Relaxed structures: SnSiO4

In SnSiO4, every Sn atom was replaced by Ge or Zr. Each began in the structure of SnSiO4, and the atoms and the lattice relaxed within its symmetry.

ZrSiO4 (P-3m1), unstable to distortion according to a learned potential, relaxed in PBE (Quantum ESPRESSO):
{"group": "P-3m1", "cell": {"a": 5.55, "c": 10.296}, "sites": [["O", "2d", "1/3", "2/3", 0.2048], ["O", "3e", 0, 0.5, 0], ["O", "3f", 0, 0.5, 0.5], ["Si", "2d", "1/3", "2/3", 0.0469], ["Zr", "2d", "1/3", "2/3", 0.3995]]}

GeSiO4 (P-3m1), held on the lattice of SnSiO4, relaxed in PBE (Quantum ESPRESSO):
{"group": "P-3m1", "cell": {"a": 5.584, "c": 9.936}, "sites": [["Ge", "2d", "1/3", "2/3", 0.4237], ["O", "2d", "1/3", "2/3", 0.2336], ["O", "3e", 0, 0.5, 0], ["O", "3f", 0, 0.5, 0.5], ["Si", "2d", "1/3", "2/3", 0.0591]]}
